Relaxed structures: MoTe2

A second layer was laid on a sheet of MoTe2, in different stackings. The atoms and the in-plane lattice relaxed, and the threefold axis kept the layers from sliding.

A sheet of MoTe2, two layers, parallel, Te over Mo, relaxed in rev-vdW-DF2 (Quantum ESPRESSO):
6
Lattice="3.5442 0 0 -1.7721 3.0694 0 0 0 23.2643" pbc="T T F"
Te 1.772 1.023 6.27
Mo 0 0 8.078
Te 1.772 1.023 9.891
Te 0 0 13.375
Mo 0 2.046 15.185
Te 0 0 16.995

A sheet of MoTe2, two layers, turned 180°, Te over a hollow, relaxed in rev-vdW-DF2 (Quantum ESPRESSO):
6
Lattice="3.5435 0 0 -1.7718 3.0688 0 0 0 23.2643" pbc="T T F"
Te 1.772 1.023 6.188
Mo 0 0 7.999
Te 1.772 1.023 9.81
Te 0 2.046 13.454
Mo 0 0 15.266
Te 0 2.046 17.076
